Relaxed structures: BaAg2Te2

In BaAg2Te2, one Te atom in 16 (site 2 of 2) was replaced by S, Sb or Bi. All runs used one cell of 40 atoms, in which the atoms and the lattice relaxed.

BaAg2Te2 (Pnma), relaxed in r2SCAN:
{"group": "Pnma", "cell": {"a": 11.021, "b": 4.633, "c": 11.903}, "sites": [["Ag", "4c", 0.0564, 0.25, 0.0815], ["Ag", "4c", 0.0584, 0.25, 0.5477], ["Ba", "4c", 0.2464, 0.75, 0.3065], ["Te", "4c", 0.0187, 0.75, 0.6879], ["Te", "4c", 0.1844, 0.75, 0.0199]]}

S substituting for Te (site 2 of 2) in BaAg2Te2 (Pnma), 1 in 16, relaxed in r2SCAN:
40
Lattice="0 -9.216 0 10.9631 0 -0.0244 -0.0259 4.608 11.8835" pbc="T T T"
Te 8.923 -8.064 0.221
Te 9.012 -3.456 0.182
Ag 6.095 -8.064 0.547
Ag 6.178 -3.456 0.515
Ag 10.336 -5.794 1.02
Ag 10.336 -1.119 1.02
Ba 2.748 -8.064 2.248
Te 5.668 -5.745 2.213
Te 5.668 -1.167 2.213
Ba 2.74 -3.456 2.312
Ba 8.245 -3.456 3.608
Ba 8.236 1.152 3.624
Te 0.19 -5.757 3.762
Te 0.19 -1.155 3.762
Ag 4.882 -5.728 4.968
Ag 4.882 -1.184 4.968
Ag 0.679 1.152 5.376
Ag 0.566 -3.456 5.451
Te 3.495 1.152 5.648
Te 3.431 -3.456 5.724
Te 7.539 -5.767 6.178
Te 7.539 -1.145 6.178
Ag 10.339 -5.879 6.631
Ag 10.339 -1.033 6.631
Ag 6.091 -3.456 6.886
Ag 6.105 1.152 6.911
S 0.014 1.152 8.05
Ba 2.618 -5.821 8.21
Te 10.716 -3.456 8.185
Ba 2.618 -1.091 8.21
Te 5.244 -3.456 9.63
Ba 8.149 -1.153 9.583
Te 5.244 1.152 9.629
Ba 8.149 3.457 9.583
Ag 0.537 1.152 10.571
Ag 0.616 -3.456 10.934
Ag 4.77 -1.15 11.3
Ag 4.77 3.454 11.3
Te 1.941 -1.09 11.611
Te 1.941 3.394 11.611

S substituting for Te (site 2 of 2) in BaAg2Te2 (Pnma), 1 in 16, relaxed in PBEsol:
40
Lattice="0 -9.1014 0 10.7353 0 -0.0178 -0.0188 4.5507 11.6307" pbc="T T T"
Te 8.759 -7.964 0.202
Te 8.858 -3.413 0.185
Ag 5.991 -7.964 0.521
Ag 6.081 -3.413 0.487
Ag 10.086 -5.727 1.069
Ag 10.086 -1.099 1.069
Ba 2.734 -7.964 2.183
Te 5.636 -5.673 2.155
Te 5.636 -1.153 2.155
Ba 2.746 -3.413 2.254
Ba 8.121 -3.413 3.553
Ba 8.115 1.138 3.562
Te 0.272 -5.685 3.698
Te 0.272 -1.141 3.698
Ag 4.757 -5.655 4.804
Ag 4.757 -1.171 4.804
Ag 0.585 -3.413 5.35
Ag 0.688 1.138 5.288
Te 3.451 1.138 5.537
Te 3.386 -3.413 5.615
Te 7.361 -5.695 6.038
Te 7.361 -1.131 6.038
Ag 10.104 -5.793 6.483
Ag 10.104 -1.033 6.483
Ag 6 -3.413 6.799
Ag 6.006 1.138 6.822
S 10.661 1.138 7.842
Ba 2.532 -5.744 8.022
Te 10.42 -3.413 8.015
Ba 2.532 -1.082 8.022
Te 5.054 -3.413 9.433
Ba 7.944 -1.127 9.395
Te 5.059 1.138 9.437
Ba 7.944 3.402 9.395
Ag 0.547 1.138 10.288
Ag 0.645 -3.413 10.65
Ag 4.646 -1.135 11.08
Ag 4.646 3.41 11.08
Te 1.873 -1.066 11.374
Te 1.873 3.341 11.374

Sb substituting for Te (site 2 of 2) in BaAg2Te2 (Pnma), 1 in 16, relaxed in r2SCAN:
40
Lattice="0 -9.2428 0 10.9991 0 -0.001 -0.0011 4.6214 11.9198" pbc="T T T"
Te 9.057 -3.466 0.245
Te 8.984 -8.087 0.254
Ag 6.233 -3.466 0.538
Ag 6.153 -8.087 0.57
Ag 10.373 -5.791 1.051
Ag 10.373 -1.141 1.051
Te 5.702 -5.766 2.223
Te 5.702 -1.166 2.223
Ba 2.791 -8.087 2.303
Ba 2.772 -3.466 2.286
Ba 8.285 -3.466 3.638
Ba 8.296 1.155 3.687
Te 0.214 -5.798 3.758
Te 0.214 -1.134 3.758
Ag 4.895 -5.744 4.973
Ag 4.895 -1.188 4.973
Ag 0.581 -3.466 5.367
Ag 0.673 1.155 5.518
Te 3.43 -3.466 5.701
Te 3.523 1.155 5.686
Te 7.518 -5.755 6.206
Te 7.518 -1.177 6.206
Ag 10.368 -5.796 6.604
Ag 10.368 -1.136 6.604
Ag 6.059 -3.466 6.925
Ag 6.142 1.155 6.952
Sb 10.663 1.155 8.15
Te 10.775 -3.466 8.179
Ba 2.719 -5.801 8.25
Ba 2.719 -1.131 8.25
Ba 8.19 -1.139 9.639
Ba 8.19 3.45 9.639
Te 5.281 -3.466 9.689
Te 5.289 1.155 9.69
Ag 0.775 1.155 10.619
Ag 0.629 -3.466 10.896
Ag 4.818 -1.153 11.365
Ag 4.818 3.464 11.365
Te 1.988 -1.147 11.672
Te 1.988 3.458 11.672

Sb substituting for Te (site 2 of 2) in BaAg2Te2 (Pnma), 1 in 16, relaxed in PBEsol:
40
Lattice="0 -9.1188 0 10.7789 0 0.0016 0.0016 4.5594 11.6564" pbc="T T T"
Te 8.839 -7.979 0.239
Te 8.908 -3.42 0.224
Ag 6.066 -7.979 0.532
Ag 6.138 -3.42 0.503
Ag 10.132 -5.712 1.099
Ag 10.132 -1.127 1.099
Ba 2.801 -7.979 2.232
Te 5.7 -5.69 2.163
Ba 2.789 -3.42 2.221
Te 5.7 -1.149 2.163
Ba 8.184 -3.42 3.578
Ba 8.203 1.14 3.631
Te 0.318 -5.721 3.685
Te 0.318 -1.118 3.685
Ag 4.768 -5.669 4.791
Ag 4.768 -1.17 4.791
Ag 0.613 -3.42 5.271
Ag 0.689 1.14 5.419
Te 3.394 -3.42 5.587
Te 3.478 1.14 5.568
Te 7.34 -5.678 6.059
Te 7.34 -1.161 6.059
Ag 10.127 -5.709 6.422
Ag 10.127 -1.131 6.422
Ag 5.971 -3.42 6.844
Ag 6.047 1.14 6.868
Te 10.465 -3.42 7.995
Sb 10.325 1.14 7.974
Ba 2.594 -5.727 8.053
Ba 2.594 -1.112 8.053
Ba 7.964 -1.125 9.437
Ba 7.964 3.405 9.437
Te 5.072 -3.42 9.489
Te 5.086 1.14 9.488
Ag 0.775 1.14 10.35
Ag 0.658 -3.42 10.59
Ag 4.692 -1.136 11.139
Ag 4.692 3.416 11.139
Te 1.919 -1.127 11.431
Te 1.919 3.407 11.431

Bi substituting for Te (site 2 of 2) in BaAg2Te2 (Pnma), 1 in 16, relaxed in r2SCAN:
40
Lattice="0 -9.2579 0 11.0333 0 -0.0028 -0.0031 4.6289 11.9074" pbc="T T T"
Te 9.071 -3.472 0.218
Te 9.013 -8.101 0.255
Ag 6.248 -3.472 0.538
Ag 6.179 -8.101 0.571
Ag 10.405 -5.788 1.018
Ag 10.405 -1.155 1.018
Te 5.734 -5.778 2.228
Te 5.734 -1.166 2.228
Ba 2.819 -8.101 2.316
Ba 2.808 -3.472 2.278
Ba 8.328 -3.472 3.625
Te 0.226 -5.804 3.728
Te 0.226 -1.14 3.728
Ba 8.346 1.157 3.688
Ag 4.911 -5.766 4.981
Ag 4.911 -1.177 4.981
Ag 0.613 -3.472 5.335
Ag 0.661 1.157 5.496
Te 3.453 -3.472 5.696
Te 3.518 1.157 5.697
Te 7.542 -5.765 6.198
Te 7.542 -1.178 6.198
Ag 10.401 -5.771 6.54
Ag 10.401 -1.173 6.54
Ag 6.083 -3.472 6.916
Ag 6.154 1.157 6.934
Ba 2.719 -5.802 8.246
Te 10.797 -3.472 8.159
Ba 2.719 -1.141 8.246
Bi 10.637 1.157 8.188
Ba 8.158 -1.168 9.637
Ba 8.158 3.482 9.637
Te 5.281 -3.472 9.679
Te 5.288 1.157 9.679
Ag 0.818 1.157 10.718
Ag 0.612 -3.472 10.878
Ag 4.835 -1.153 11.366
Ag 4.835 3.468 11.366
Te 2.008 -1.176 11.673
Te 2.008 3.49 11.673

Bi substituting for Te (site 2 of 2) in BaAg2Te2 (Pnma), 1 in 16, relaxed in PBEsol:
40
Lattice="0 -9.1559 0 10.7974 0 0.0021 0.0022 4.578 11.6265" pbc="T T T"
Te 8.866 -8.011 0.239
Te 8.923 -3.433 0.181
Ag 6.089 -8.011 0.526
Ag 6.155 -3.433 0.493
Ag 10.131 -5.72 1.087
Ag 10.131 -1.146 1.087
Ba 2.841 -8.011 2.238
Te 5.736 -5.715 2.166
Ba 2.83 -3.433 2.205
Te 5.736 -1.152 2.166
Ba 8.212 -3.433 3.555
Ba 8.238 1.144 3.628
Te 0.342 -5.742 3.655
Te 0.342 -1.125 3.655
Ag 4.776 -5.704 4.79
Ag 4.776 -1.163 4.79
Ag 0.641 -3.433 5.233
Ag 0.682 1.144 5.388
Te 3.416 -3.433 5.572
Te 3.476 1.144 5.571
Te 7.352 -5.701 6.047
Te 7.352 -1.166 6.047
Ag 10.147 -5.702 6.35
Ag 10.147 -1.165 6.35
Ag 5.988 -3.433 6.832
Ag 6.06 1.144 6.852
Ba 2.595 -5.74 8.034
Te 10.463 -3.433 7.958
Ba 2.595 -1.127 8.034
Bi 10.266 1.144 8.001
Ba 7.908 -1.167 9.433
Ba 7.908 3.456 9.433
Te 5.055 -3.433 9.469
Te 5.067 1.144 9.468
Ag 0.851 1.144 10.395
Ag 0.66 -3.433 10.534
Ag 4.693 -1.141 11.135
Ag 4.693 3.43 11.135
Te 1.925 -1.158 11.419
Te 1.925 3.447 11.419
